Relaxed structures: FeSeS

Films of FeSeS with (001) faces were cut to different thicknesses. Each has the bulk's composition, and bare surfaces. The in-plane lattice was held at the bulk's, and all atoms relaxed.

FeSeS (P213), relaxed in r2SCAN+rVV10:
{"group": "P2_13", "cell": {"a": 5.57}, "sites": [["Fe", "4a", 0.241, 0.741, 0.759], ["S", "4a", 0.132, 0.368, 0.632], ["Se", "4a", 0.1287, 0.8713, 0.3713]]}

The (001) surface of FeSeS (P213), 5.5 Å film, relaxed in HSE06:
12
Lattice="5.6086 0 0 0 5.6086 0 0 0 17.1254" pbc="T T F"
Se 2.085 2.056 6.458
S 4.909 3.558 6.547
Fe 1.311 4.211 7.231
Fe 4.224 1.499 7.307
Se 3.542 4.869 7.739
S 0.754 0.768 7.752
S 3.558 2.036 9.373
Se 0.738 3.544 9.386
Fe 1.42 1.306 9.819
Fe 4.115 4.202 9.894
S 2.105 4.855 10.579
Se 4.89 0.748 10.668

The (001) surface of FeSeS (P213), 5.5 Å film, relaxed in PBEsol:
12
Lattice="5.5064 0 0 0 5.5064 0 0 0 17.1254" pbc="T T F"
Se 2.128 2.146 6.486
S 4.884 3.397 6.621
Fe 1.266 4.139 7.288
Fe 4.148 1.504 7.388
Se 3.418 4.85 7.745
S 0.676 0.69 7.774
S 3.429 2.064 9.352
Se 0.665 3.41 9.38
Fe 1.395 1.249 9.738
Fe 4.019 4.12 9.838
S 2.131 4.863 10.505
Se 4.881 0.608 10.639

The (001) surface of FeSeS (P213), 5.5 Å film, relaxed in r2SCAN:
12
Lattice="5.5879 0 0 0 5.5879 0 0 0 17.1254" pbc="T T F"
Se 2.126 2.115 6.47
S 4.936 3.491 6.584
Fe 4.201 1.514 7.35
Fe 1.29 4.191 7.27
Se 3.496 4.889 7.732
S 0.716 0.727 7.767
S 3.51 2.067 9.358
Se 0.702 3.493 9.393
Fe 1.407 1.28 9.775
Fe 4.084 4.191 9.855
S 2.142 4.891 10.541
Se 4.92 0.679 10.656

The (001) surface of FeSeS (P213), 5.5 Å film, relaxed in r2SCAN+rVV10:
12
Lattice="5.5701 0 0 0 5.5701 0 0 0 17.1254" pbc="T T F"
Se 2.119 2.108 6.469
S 4.919 3.482 6.581
Fe 1.287 4.181 7.27
Fe 4.19 1.508 7.351
Se 3.483 4.874 7.738
S 0.712 0.725 7.77
S 3.498 2.06 9.355
Se 0.698 3.481 9.387
Fe 1.405 1.277 9.774
Fe 4.072 4.174 9.855
S 2.134 4.873 10.544
Se 4.904 0.677 10.656

The (001) surface of FeSeS (P213), 8.3 Å film, relaxed in HSE06:
18
Lattice="5.6086 0 0 0 5.6086 0 0 0 19.8787" pbc="T T F"
Se 2.091 2.057 6.422
S 4.91 3.562 6.523
Fe 1.323 4.22 7.184
Fe 4.233 1.494 7.264
S 0.766 0.772 7.728
Se 3.547 4.863 7.733
S 3.56 2.044 9.303
Se 0.746 3.545 9.302
Fe 1.453 1.359 9.895
Fe 4.155 4.163 9.983
Se 4.862 0.74 10.576
S 2.049 4.848 10.575
Se 2.062 2.059 12.146
S 4.843 3.576 12.15
Fe 1.376 4.298 12.614
Fe 4.286 1.416 12.694
S 0.699 0.758 13.356
Se 3.517 4.861 13.457

The (001) surface of FeSeS (P213), 8.3 Å film, relaxed in PBEsol:
18
Lattice="5.5064 0 0 0 5.5064 0 0 0 19.8787" pbc="T T F"
Se 2.121 2.121 6.476
S 4.871 3.408 6.613
Fe 1.265 4.139 7.249
Fe 4.142 1.488 7.353
S 0.69 0.702 7.788
Se 3.417 4.824 7.79
S 3.444 2.051 9.274
Se 0.686 3.433 9.281
Fe 1.447 1.315 9.88
Fe 4.06 4.068 9.998
Se 4.82 0.679 10.597
S 2.062 4.804 10.605
Se 2.089 2.071 12.089
S 4.816 3.456 12.091
Fe 1.364 4.241 12.526
Fe 4.241 1.386 12.63
S 0.636 0.655 13.266
Se 3.386 4.874 13.402

The (001) surface of FeSeS (P213), 8.3 Å film, relaxed in r2SCAN:
18
Lattice="5.5879 0 0 0 5.5879 0 0 0 19.8787" pbc="T T F"
Se 2.113 2.104 6.44
S 4.915 3.5 6.557
Fe 1.28 4.192 7.216
Fe 4.186 1.508 7.304
S 0.712 0.733 7.741
Se 3.482 4.876 7.742
S 3.516 2.063 9.28
Se 0.717 3.504 9.287
Fe 1.457 1.348 9.892
Fe 4.131 4.141 9.987
Se 4.871 0.71 10.591
S 2.072 4.857 10.599
Se 2.106 2.082 12.137
S 4.876 3.527 12.137
Fe 1.402 4.302 12.574
Fe 4.307 1.398 12.662
S 0.673 0.706 13.322
Se 3.475 4.898 13.439

The (001) surface of FeSeS (P213), 8.3 Å film, relaxed in r2SCAN+rVV10:
18
Lattice="5.5701 0 0 0 5.5701 0 0 0 19.8787" pbc="T T F"
Se 2.107 2.096 6.444
S 4.899 3.49 6.559
Fe 1.278 4.181 7.22
Fe 4.175 1.501 7.31
S 0.709 0.731 7.751
Se 3.471 4.861 7.752
S 3.504 2.056 9.281
Se 0.713 3.492 9.286
Fe 1.452 1.342 9.892
Fe 4.118 4.127 9.987
Se 4.857 0.707 10.592
S 2.066 4.841 10.598
Se 2.1 2.076 12.127
S 4.861 3.516 12.127
Fe 1.395 4.286 12.569
Fe 4.292 1.396 12.659
S 0.671 0.705 13.319
Se 3.463 4.881 13.435

The (001) surface of FeSeS (P213), 11.0 Å film, relaxed in HSE06:
24
Lattice="5.6086 0 0 0 5.6086 0 0 0 22.6319" pbc="T T F"
Se 2.09 2.058 6.398
S 4.908 3.562 6.498
Fe 4.23 1.494 7.241
Fe 1.32 4.22 7.158
S 0.761 0.77 7.701
Se 3.543 4.865 7.707
S 3.559 2.043 9.281
Se 0.743 3.545 9.273
Fe 1.447 1.355 9.862
Fe 4.154 4.164 9.951
Se 4.859 0.747 10.569
S 2.038 4.844 10.557
Se 2.055 2.057 12.063
S 4.842 3.568 12.075
Fe 1.349 4.249 12.681
Fe 4.251 1.449 12.77
S 0.755 0.761 13.351
Se 3.548 4.868 13.359
S 3.565 2.034 14.931
Se 0.739 3.548 14.925
Fe 1.426 1.31 15.39
Fe 4.124 4.193 15.473
S 2.103 4.851 16.134
Se 4.894 0.747 16.234

The (001) surface of FeSeS (P213), 11.0 Å film, relaxed in PBEsol:
24
Lattice="5.5064 0 0 0 5.5064 0 0 0 22.6319" pbc="T T F"
Se 2.122 2.131 6.479
S 4.871 3.422 6.612
Fe 1.266 4.15 7.247
Fe 4.142 1.501 7.35
S 0.689 0.712 7.788
Se 3.42 4.838 7.791
S 3.454 2.055 9.275
Se 0.691 3.443 9.277
Fe 1.444 1.322 9.872
Fe 4.071 4.077 9.988
Se 4.82 0.695 10.627
S 2.048 4.8 10.613
Se 2.067 2.058 12.005
S 4.801 3.46 12.019
Fe 1.318 4.182 12.644
Fe 4.197 1.431 12.76
S 0.7 0.698 13.357
Se 3.444 4.816 13.355
S 3.442 2.041 14.844
Se 0.667 3.421 14.841
Fe 1.389 1.252 15.282
Fe 4.02 4.11 15.385
S 2.118 4.838 16.02
Se 4.875 0.622 16.153

The (001) surface of FeSeS (P213), 11.0 Å film, relaxed in r2SCAN:
24
Lattice="5.5879 0 0 0 5.5879 0 0 0 22.6319" pbc="T T F"
Se 2.121 2.111 6.421
S 4.923 3.506 6.537
Fe 1.288 4.198 7.196
Fe 4.193 1.514 7.286
S 0.718 0.738 7.719
Se 3.491 4.884 7.721
S 3.527 2.063 9.262
Se 0.725 3.511 9.264
Fe 1.459 1.35 9.864
Fe 4.144 4.144 9.961
Se 4.875 0.722 10.597
S 2.064 4.852 10.584
Se 2.081 2.072 12.035
S 4.857 3.529 12.048
Fe 1.35 4.237 12.671
Fe 4.253 1.444 12.768
S 0.734 0.731 13.37
Se 3.519 4.871 13.367
S 3.512 2.056 14.912
Se 0.697 3.498 14.911
Fe 1.4 1.28 15.346
Fe 4.082 4.184 15.436
S 2.129 4.875 16.095
Se 4.915 0.683 16.211

The (001) surface of FeSeS (P213), 11.0 Å film, relaxed in r2SCAN+rVV10:
24
Lattice="5.5701 0 0 0 5.5701 0 0 0 22.6319" pbc="T T F"
Se 2.115 2.103 6.429
S 4.906 3.497 6.544
Fe 1.285 4.188 7.204
Fe 4.182 1.508 7.295
S 0.715 0.736 7.734
Se 3.479 4.87 7.736
S 3.515 2.058 9.267
Se 0.72 3.499 9.268
Fe 1.455 1.345 9.867
Fe 4.13 4.13 9.965
Se 4.861 0.718 10.601
S 2.058 4.839 10.588
Se 2.076 2.067 12.031
S 4.843 3.517 12.044
Fe 1.345 4.225 12.667
Fe 4.24 1.44 12.765
S 0.73 0.727 13.365
Se 3.505 4.856 13.364
S 3.5 2.049 14.898
Se 0.694 3.485 14.896
Fe 1.397 1.277 15.337
Fe 4.071 4.167 15.428
S 2.121 4.858 16.088
Se 4.9 0.682 16.203

The (001) surface of FeSeS (P213), 13.8 Å film, relaxed in HSE06:
30
Lattice="5.6086 0 0 0 5.6086 0 0 0 25.3851" pbc="T T F"
Se 2.093 2.057 6.372
S 4.911 3.561 6.472
Fe 1.323 4.22 7.133
Fe 4.233 1.494 7.216
S 0.765 0.77 7.675
Se 3.547 4.864 7.682
Se 0.747 3.545 9.248
S 3.563 2.042 9.255
Fe 1.45 1.355 9.837
Fe 4.157 4.164 9.928
Se 4.864 0.745 10.543
S 2.043 4.846 10.529
Se 2.058 2.058 12.035
S 4.843 3.57 12.053
Fe 1.356 4.254 12.647
Fe 4.253 1.449 12.738
S 0.766 0.766 13.332
Se 3.55 4.862 13.35
Se 0.745 3.549 14.842
S 3.565 2.042 14.856
Fe 1.452 1.36 15.457
Fe 4.158 4.159 15.548
Se 4.862 0.74 16.137
S 2.046 4.847 16.13
Se 2.062 2.06 17.703
S 4.844 3.575 17.71
Fe 1.376 4.298 18.169
Fe 4.286 1.416 18.252
S 0.698 0.757 18.913
Se 3.516 4.862 19.013

The (001) surface of FeSeS (P213), 13.8 Å film, relaxed in PBEsol:
30
Lattice="5.5064 0 0 0 5.5064 0 0 0 25.3851" pbc="T T F"
Se 2.119 2.123 6.48
S 4.868 3.414 6.612
Fe 1.263 4.142 7.248
Fe 4.139 1.494 7.35
S 0.686 0.705 7.788
Se 3.417 4.831 7.79
S 3.451 2.048 9.275
Se 0.687 3.436 9.278
Fe 1.441 1.316 9.873
Fe 4.069 4.07 9.988
Se 4.816 0.684 10.626
S 2.048 4.797 10.609
Se 2.063 2.053 12.003
S 4.793 3.461 12.023
Fe 1.319 4.181 12.634
Fe 4.187 1.428 12.751
S 0.713 0.707 13.362
Se 3.443 4.807 13.382
S 3.459 2.043 14.776
Se 0.69 3.437 14.76
Fe 1.438 1.317 15.397
Fe 4.065 4.069 15.512
Se 4.82 0.683 16.107
S 2.056 4.801 16.11
Se 2.089 2.077 17.595
S 4.82 3.458 17.597
Fe 1.367 4.247 18.035
Fe 4.244 1.388 18.137
S 0.638 0.66 18.773
Se 3.388 4.877 18.905

The (001) surface of FeSeS (P213), 13.8 Å film, relaxed in r2SCAN:
30
Lattice="5.5879 0 0 0 5.5879 0 0 0 25.3851" pbc="T T F"
Se 2.114 2.106 6.401
S 4.915 3.502 6.517
Fe 1.281 4.194 7.176
Fe 4.186 1.51 7.265
S 0.711 0.734 7.699
Se 3.484 4.88 7.7
S 3.521 2.059 9.242
Se 0.717 3.508 9.245
Fe 1.452 1.346 9.844
Fe 4.137 4.141 9.942
Se 4.867 0.716 10.575
S 2.059 4.851 10.561
Se 2.074 2.068 12.014
S 4.847 3.531 12.031
Fe 1.347 4.238 12.643
Fe 4.241 1.444 12.742
S 0.741 0.737 13.354
Se 3.514 4.862 13.371
S 3.529 2.057 14.824
Se 0.721 3.51 14.81
Fe 1.451 1.347 15.443
Fe 4.136 4.14 15.541
Se 4.871 0.714 16.14
S 2.067 4.853 16.143
Se 2.104 2.086 17.685
S 4.877 3.528 17.686
Fe 1.402 4.304 18.12
Fe 4.307 1.4 18.209
S 0.673 0.708 18.868
Se 3.474 4.9 18.984

The (001) surface of FeSeS (P213), 13.8 Å film, relaxed in r2SCAN+rVV10:
30
Lattice="5.5701 0 0 0 5.5701 0 0 0 25.3851" pbc="T T F"
Se 2.107 2.098 6.413
S 4.899 3.493 6.528
Fe 1.278 4.183 7.188
Fe 4.175 1.504 7.279
S 0.708 0.732 7.718
Se 3.472 4.865 7.719
S 3.508 2.053 9.252
Se 0.713 3.495 9.253
Fe 1.448 1.341 9.852
Fe 4.123 4.126 9.951
Se 4.854 0.712 10.584
S 2.054 4.837 10.569
Se 2.069 2.063 12.014
S 4.833 3.518 12.031
Fe 1.342 4.225 12.642
Fe 4.228 1.44 12.743
S 0.737 0.733 13.354
Se 3.501 4.848 13.371
S 3.516 2.052 14.816
Se 0.716 3.497 14.801
Fe 1.447 1.341 15.435
Fe 4.122 4.126 15.533
Se 4.857 0.71 16.132
S 2.062 4.838 16.133
Se 2.098 2.08 17.666
S 4.862 3.517 17.667
Fe 1.395 4.289 18.106
Fe 4.292 1.398 18.197
S 0.671 0.708 18.857
Se 3.463 4.883 18.972
